Relaxed structures: ZrNiSi2

In ZrNiSi2, one Ni atom in 8 was replaced by Al, Co or Cu. All runs used one cell of 32 atoms, in which the atoms and the lattice relaxed.

ZrNiSi2 (started in Cmcm), relaxed in HISS:
{"group": "P2_1/m", "cell": {"a": 3.678, "b": 3.782, "c": 8.393, "beta": 102.65}, "sites": [["Ni", "2e", 0.3285, 0.75, 0.6569], ["Si", "2e", 0.2512, 0.25, 0.5025], ["Si", "2e", 0.4601, 0.75, 0.9205], ["Zr", "2e", 0.0961, 0.75, 0.1923]]}

Al substituting for Ni in ZrNiSi2 (Cmcm), 1 in 8, relaxed in r2SCAN:
32
Lattice="0 0 7.8096 7.3329 -0.0032 -3.9048 1.8296 8.2752 -3.9048" pbc="T T T"
Ni 7.353 5.454 -4.881
Si 7.318 7.646 -4.881
Si 3.672 4.086 -3.088
Ni 5.522 2.819 -2.956
Si 5.497 0.633 -2.926
Si 7.327 4.21 -2.929
Zr 1.83 6.729 -2.938
Zr 5.495 6.734 -2.937
Zr 3.672 1.604 -0.976
Zr 7.337 1.566 -0.976
Si 5.607 3.939 -0.976
Si 1.716 3.956 -0.976
Al 3.668 5.445 -0.976
Ni 7.294 5.451 -0.976
Si 7.337 7.642 -0.976
Si 3.664 7.76 -0.976
Si 1.836 0.663 0.943
Si 5.497 0.633 0.974
Ni 1.812 2.841 1.001
Ni 5.522 2.819 1.003
Si 7.327 4.21 0.976
Zr 1.83 6.729 0.986
Zr 5.495 6.734 0.985
Si 3.672 4.086 1.135
Zr 3.67 1.573 2.929
Zr 7.318 1.558 2.929
Si 1.805 4.113 2.929
Si 5.524 4.098 2.929
Ni 3.67 5.469 2.929
Si 3.664 7.65 2.929
Si 1.836 0.663 4.914
Ni 1.812 2.841 4.856

Al substituting for Ni in ZrNiSi2 (Cmcm), 1 in 8, relaxed in PBEsol (doubtful: it relaxed to a cell whose proportions differ from the given one's by over 8%):
32
Lattice="0 0 7.8516 7.24 -0.0005 -3.9258 1.8095 8.233 -3.9258" pbc="T T T"
Ni 7.277 5.438 -4.907
Si 7.231 7.617 -4.907
Si 3.624 4.088 -3.104
Ni 5.454 2.803 -2.973
Zr 1.81 6.676 -2.96
Zr 5.43 6.679 -2.958
Si 5.426 0.627 -2.942
Si 7.235 4.218 -2.944
Zr 3.624 1.614 -0.981
Zr 7.245 1.573 -0.981
Si 1.704 3.904 -0.981
Si 5.535 3.895 -0.981
Al 3.623 5.421 -0.981
Ni 7.195 5.437 -0.981
Si 7.242 7.614 -0.981
Si 3.623 7.731 -0.981
Si 1.814 0.651 0.947
Si 5.426 0.627 0.979
Ni 1.785 2.819 1.009
Ni 5.454 2.803 1.01
Si 7.235 4.218 0.981
Zr 1.81 6.676 0.997
Zr 5.43 6.679 0.995
Si 3.624 4.088 1.141
Zr 3.625 1.588 2.944
Zr 7.224 1.563 2.944
Si 1.776 4.075 2.944
Si 5.465 4.063 2.944
Ni 3.625 5.448 2.944
Si 3.622 7.617 2.944
Si 1.814 0.651 4.941
Ni 1.785 2.819 4.879

Al substituting for Ni in ZrNiSi2 (Cmcm), 1 in 8, relaxed in HSE06:
32
Lattice="0 0 7.8381 7.2856 0.0009 -3.9191 1.8224 8.239 -3.9191" pbc="T T T"
Ni 7.317 5.439 -4.899
Si 7.278 7.62 -4.899
Si 3.646 4.081 -3.111
Ni 5.486 2.811 -2.966
Zr 1.824 6.687 -2.956
Zr 5.465 6.691 -2.952
Si 5.46 0.634 -2.936
Si 7.282 4.206 -2.939
Zr 3.647 1.616 -0.98
Zr 7.29 1.569 -0.98
Si 1.712 3.921 -0.98
Si 5.574 3.917 -0.98
Al 3.645 5.414 -0.98
Ni 7.251 5.438 -0.98
Si 7.291 7.618 -0.98
Si 3.646 7.729 -0.98
Si 1.825 0.656 0.946
Si 5.46 0.634 0.976
Ni 1.799 2.825 1.007
Ni 5.486 2.811 1.006
Si 7.282 4.206 0.98
Zr 1.824 6.687 0.996
Zr 5.465 6.691 0.992
Si 3.646 4.081 1.151
Zr 3.646 1.58 2.939
Zr 7.27 1.562 2.939
Si 1.793 4.084 2.939
Si 5.497 4.074 2.939
Ni 3.65 5.456 2.939
Si 3.647 7.622 2.939
Si 1.825 0.656 4.932
Ni 1.799 2.825 4.872

Al substituting for Ni in ZrNiSi2 (Cmcm), 1 in 8, relaxed in HISS:
32
Lattice="0 0 7.7818 7.2788 -0.0021 -3.8909 1.8174 8.21 -3.8909" pbc="T T T"
Ni 7.301 5.417 -4.864
Si 7.266 7.59 -4.864
Si 3.644 4.058 -3.086
Si 5.456 0.629 -2.915
Ni 5.48 2.797 -2.943
Si 7.274 4.179 -2.918
Zr 1.816 6.661 -2.933
Zr 5.458 6.666 -2.929
Zr 3.645 1.61 -0.973
Zr 7.283 1.564 -0.973
Si 1.705 3.921 -0.973
Si 5.566 3.911 -0.973
Al 3.639 5.397 -0.973
Ni 7.243 5.415 -0.973
Si 7.283 7.587 -0.973
Si 3.638 7.698 -0.973
Si 1.823 0.655 0.94
Si 5.456 0.629 0.969
Ni 1.8 2.815 0.998
Ni 5.48 2.797 0.998
Si 7.274 4.179 0.973
Zr 1.816 6.661 0.987
Zr 5.458 6.666 0.983
Si 3.644 4.058 1.14
Zr 3.643 1.573 2.918
Zr 7.265 1.557 2.918
Si 1.791 4.075 2.918
Si 5.486 4.061 2.918
Ni 3.644 5.436 2.918
Si 3.639 7.595 2.918
Ni 1.8 2.815 4.839
Si 1.823 0.655 4.897

Co substituting for Ni in ZrNiSi2 (Cmcm), 1 in 8, relaxed in r2SCAN:
32
Lattice="0 0 7.6296 7.4047 0.0003 -3.8148 1.8515 8.2232 -3.8148" pbc="T T T"
Ni 7.395 5.402 -4.768
Si 7.402 7.576 -4.768
Si 5.553 0.652 -2.862
Ni 5.559 2.823 -2.868
Si 7.406 4.136 -2.861
Zr 1.852 6.641 -2.859
Zr 5.553 6.647 -2.858
Si 3.702 4.146 -2.849
Zr 3.701 1.604 -0.954
Zr 7.398 1.573 -0.954
Si 1.858 4.102 -0.954
Si 5.547 4.103 -0.954
Co 3.702 5.364 -0.954
Ni 7.415 5.401 -0.954
Si 3.702 7.527 -0.954
Si 7.409 7.574 -0.954
Si 3.702 4.146 0.941
Si 1.85 0.644 0.967
Si 5.553 0.652 0.955
Ni 1.846 2.819 0.961
Ni 5.559 2.823 0.961
Si 7.406 4.136 0.954
Zr 1.852 6.641 0.951
Zr 5.553 6.647 0.951
Zr 3.702 1.583 2.861
Zr 7.413 1.576 2.861
Si 1.862 4.092 2.861
Si 5.543 4.093 2.861
Ni 3.702 5.408 2.861
Si 3.706 7.581 2.861
Si 1.85 0.644 4.755
Ni 1.846 2.819 4.761

Co substituting for Ni in ZrNiSi2 (Cmcm), 1 in 8, relaxed in PBEsol (doubtful: it relaxed to a cell whose proportions differ from the given one's by over 8%):
32
Lattice="0 0 7.635 7.3529 0.0004 -3.8175 1.8386 8.1737 -3.8175" pbc="T T T"
Ni 7.343 5.372 -4.772
Si 7.35 7.535 -4.772
Si 5.514 0.644 -2.864
Ni 5.52 2.805 -2.87
Si 3.675 4.13 -2.855
Si 7.354 4.122 -2.863
Zr 1.838 6.59 -2.862
Zr 5.515 6.594 -2.861
Zr 3.675 1.608 -0.954
Zr 7.346 1.576 -0.954
Si 1.841 4.066 -0.954
Si 5.513 4.068 -0.954
Co 3.677 5.326 -0.954
Ni 7.364 5.372 -0.954
Si 3.675 7.482 -0.954
Si 7.357 7.533 -0.954
Si 3.675 4.13 0.946
Si 1.837 0.636 0.969
Si 5.514 0.644 0.955
Ni 1.833 2.8 0.962
Ni 5.52 2.805 0.961
Si 7.354 4.122 0.954
Zr 1.838 6.59 0.953
Zr 5.515 6.594 0.952
Zr 3.676 1.585 2.863
Zr 7.361 1.579 2.863
Si 1.849 4.057 2.863
Si 5.504 4.059 2.863
Ni 3.676 5.38 2.863
Si 3.68 7.542 2.863
Si 1.837 0.636 4.757
Ni 1.833 2.8 4.764

Co substituting for Ni in ZrNiSi2 (Cmcm), 1 in 8, relaxed in HSE06:
32
Lattice="0 0 7.5966 7.3833 0.0003 -3.7983 1.8461 8.2104 -3.7983" pbc="T T T"
Ni 7.372 5.394 -4.748
Si 7.382 7.561 -4.748
Si 5.537 0.655 -2.85
Ni 5.543 2.819 -2.856
Si 3.691 4.143 -2.834
Si 7.385 4.129 -2.849
Zr 1.846 6.629 -2.847
Zr 5.538 6.633 -2.847
Zr 3.69 1.598 -0.95
Zr 7.376 1.576 -0.95
Si 1.855 4.099 -0.95
Si 5.528 4.101 -0.95
Co 3.691 5.351 -0.95
Ni 7.395 5.393 -0.95
Si 3.691 7.5 -0.95
Si 7.386 7.558 -0.95
Si 3.691 4.143 0.935
Si 7.385 4.129 0.95
Zr 1.846 6.629 0.948
Zr 5.538 6.633 0.947
Si 1.844 0.645 0.966
Si 5.537 0.655 0.951
Ni 1.841 2.813 0.957
Ni 5.543 2.819 0.957
Zr 3.692 1.585 2.849
Zr 7.393 1.576 2.849
Si 1.859 4.087 2.849
Si 5.525 4.088 2.849
Ni 3.691 5.404 2.849
Si 3.695 7.568 2.849
Si 1.844 0.645 4.731
Ni 1.841 2.813 4.74

Co substituting for Ni in ZrNiSi2 (Cmcm), 1 in 8, relaxed in HISS:
32
Lattice="0 0 7.5508 7.3598 0 -3.7754 1.84 8.1897 -3.7754" pbc="T T T"
Ni 7.349 5.383 -4.719
Si 7.358 7.54 -4.719
Si 5.519 0.653 -2.833
Ni 5.525 2.808 -2.839
Si 3.679 4.13 -2.817
Si 7.361 4.115 -2.831
Zr 1.84 6.61 -2.829
Zr 5.519 6.613 -2.829
Zr 3.678 1.597 -0.944
Zr 7.352 1.574 -0.944
Si 1.851 4.092 -0.944
Si 5.509 4.095 -0.944
Co 3.679 5.34 -0.944
Ni 7.371 5.383 -0.944
Si 3.679 7.477 -0.944
Si 7.362 7.539 -0.944
Si 5.519 0.653 0.945
Si 3.679 4.13 0.929
Si 7.361 4.115 0.944
Zr 1.84 6.61 0.941
Zr 5.519 6.613 0.941
Si 1.839 0.644 0.962
Ni 1.835 2.803 0.952
Ni 5.525 2.808 0.951
Zr 3.68 1.583 2.832
Zr 7.369 1.577 2.832
Si 1.853 4.081 2.832
Si 5.506 4.082 2.832
Ni 3.679 5.394 2.832
Si 3.683 7.549 2.832
Si 1.839 0.644 4.702
Ni 1.835 2.803 4.711

Cu substituting for Ni in ZrNiSi2 (Cmcm), 1 in 8, relaxed in r2SCAN:
32
Lattice="0 0 7.6686 7.3816 -0.0003 -3.8343 1.8451 8.2494 -3.8343" pbc="T T T"
Ni 7.391 5.421 -4.793
Si 7.381 7.602 -4.793
Si 5.537 0.646 -2.875
Ni 5.539 2.828 -2.877
Si 3.692 4.122 -2.911
Si 7.38 4.157 -2.876
Zr 1.842 6.686 -2.881
Zr 5.538 6.686 -2.881
Zr 3.694 1.564 -0.959
Zr 7.385 1.57 -0.959
Si 1.816 4.061 -0.959
Si 5.564 4.058 -0.959
Ni 7.37 5.421 -0.959
Cu 3.691 5.458 -0.959
Si 7.379 7.603 -0.959
Si 3.69 7.665 -0.959
Si 1.847 0.656 0.941
Si 5.537 0.646 0.957
Ni 1.843 2.834 0.958
Ni 5.539 2.828 0.959
Si 3.692 4.122 0.994
Si 7.38 4.157 0.959
Zr 1.842 6.686 0.964
Zr 5.538 6.686 0.964
Zr 3.693 1.569 2.876
Zr 7.374 1.565 2.876
Si 1.834 4.097 2.876
Si 5.547 4.094 2.876
Ni 3.691 5.414 2.876
Si 3.689 7.595 2.876
Si 1.847 0.656 4.81
Ni 1.843 2.834 4.793

Cu substituting for Ni in ZrNiSi2 (Cmcm), 1 in 8, relaxed in PBEsol (doubtful: it relaxed to a cell whose proportions differ from the given one's by over 8%):
32
Lattice="0 0 7.6772 7.3122 -0.0003 -3.8386 1.8277 8.2119 -3.8386" pbc="T T T"
Ni 7.323 5.401 -4.798
Si 7.312 7.572 -4.798
Si 5.484 0.638 -2.878
Ni 5.487 2.81 -2.88
Si 3.658 4.118 -2.912
Si 7.311 4.153 -2.879
Zr 1.826 6.644 -2.883
Zr 5.485 6.645 -2.883
Zr 3.659 1.567 -0.96
Zr 7.316 1.573 -0.96
Si 1.803 4.029 -0.96
Si 5.508 4.025 -0.96
Cu 3.657 5.439 -0.96
Ni 7.298 5.401 -0.96
Si 3.655 7.635 -0.96
Si 7.31 7.573 -0.96
Si 1.83 0.648 0.942
Si 5.484 0.638 0.959
Ni 1.825 2.816 0.96
Ni 5.487 2.81 0.961
Si 3.658 4.118 0.993
Si 7.311 4.153 0.96
Zr 1.826 6.644 0.964
Zr 5.485 6.645 0.964
Zr 3.658 1.573 2.879
Zr 7.305 1.568 2.879
Si 1.816 4.065 2.879
Si 5.496 4.063 2.879
Ni 3.657 5.394 2.879
Si 3.654 7.565 2.879
Si 1.83 0.648 4.816
Ni 1.825 2.816 4.798

Cu substituting for Ni in ZrNiSi2 (Cmcm), 1 in 8, relaxed in HSE06:
32
Lattice="0 0 7.6573 7.3541 -0.0002 -3.8286 1.8383 8.2315 -3.8286" pbc="T T T"
Ni 7.365 5.411 -4.786
Si 7.353 7.586 -4.786
Si 5.516 0.645 -2.87
Ni 5.519 2.82 -2.873
Si 3.679 4.112 -2.91
Si 7.352 4.152 -2.872
Zr 1.836 6.666 -2.877
Zr 5.518 6.667 -2.877
Zr 3.68 1.569 -0.957
Zr 7.357 1.572 -0.957
Si 1.806 4.044 -0.957
Si 5.546 4.039 -0.957
Ni 7.34 5.41 -0.957
Cu 3.678 5.453 -0.957
Si 7.353 7.586 -0.957
Si 3.676 7.657 -0.957
Si 1.84 0.656 0.937
Si 5.516 0.645 0.956
Ni 1.835 2.827 0.958
Ni 5.519 2.82 0.959
Si 3.679 4.112 0.996
Si 7.352 4.152 0.957
Zr 1.836 6.666 0.963
Zr 5.518 6.667 0.963
Zr 3.679 1.572 2.871
Zr 7.347 1.566 2.871
Si 1.825 4.085 2.871
Si 5.528 4.082 2.871
Ni 3.678 5.402 2.871
Si 3.676 7.577 2.871
Si 1.84 0.656 4.806
Ni 1.835 2.827 4.785

Cu substituting for Ni in ZrNiSi2 (Cmcm), 1 in 8, relaxed in HISS:
32
Lattice="0 0 7.6138 7.3359 -0.0004 -3.8069 1.8335 8.2008 -3.8069" pbc="T T T"
Ni 7.346 5.392 -4.759
Si 7.335 7.557 -4.759
Si 5.502 0.643 -2.854
Ni 5.505 2.808 -2.857
Si 3.67 4.092 -2.894
Si 7.334 4.132 -2.855
Zr 1.831 6.635 -2.861
Zr 5.504 6.637 -2.861
Zr 3.671 1.569 -0.952
Zr 7.34 1.571 -0.952
Si 1.801 4.034 -0.952
Si 5.533 4.029 -0.952
Cu 3.669 5.433 -0.952
Ni 7.322 5.392 -0.952
Si 3.667 7.628 -0.952
Si 7.334 7.557 -0.952
Si 1.835 0.654 0.931
Si 5.502 0.643 0.95
Ni 1.831 2.815 0.952
Ni 5.505 2.808 0.953
Si 3.67 4.092 0.991
Si 7.334 4.132 0.952
Zr 1.831 6.635 0.957
Zr 5.504 6.637 0.957
Zr 3.67 1.571 2.855
Zr 7.328 1.565 2.855
Si 1.82 4.073 2.855
Si 5.515 4.071 2.855
Ni 3.669 5.383 2.855
Si 3.666 7.549 2.855
Si 1.835 0.654 4.779
Ni 1.831 2.815 4.758
